Relaxed structures: Ta2CrCo

In Ta2CrCo, a fraction x of the Ta atoms was replaced by V. Every composition used one cell of 8 atoms with 4 of these sites, and the atoms and the lattice relaxed.

Ta3VCr2Co2 (I4mm), relaxed in PBEsol:
{"group": "I4mm", "cell": {"a": 4.276, "c": 11.809}, "sites": [["Co", "4b", 0, 0.5, 0.2482], ["Cr", "4b", 0, 0.5, 0.0038], ["Ta", "2a", 0, 0, 0.3723], ["Ta", "2a", 0, 0, 0.6266], ["Ta", "2a", 0, 0, 0.8779], ["V", "2a", 0, 0, 0.1191]]}

TaVCrCo (I4/mmm), spin-polarized, relaxed in PBEsol:
{"group": "I4/mmm", "cell": {"a": 4.203, "c": 11.74}, "sites": [["Co", "4c", 0, 0.5, 0], ["Cr", "4d", 0, 0.5, 0.25], ["Ta", "4e", 0, 0, 0.3741], ["V", "4e", 0, 0, 0.1292]]}

TaV3Cr2Co2 (I4mm), spin-polarized, relaxed in PBEsol:
{"group": "I4mm", "cell": {"a": 4.134, "c": 11.549}, "sites": [["Co", "4b", 0, 0.5, 0.2464], ["Cr", "4b", 0, 0.5, 0.0048], ["Ta", "2a", 0, 0, 0.8732], ["V", "2a", 0, 0, 0.124], ["V", "2a", 0, 0, 0.3811], ["V", "2a", 0, 0, 0.6195]]}
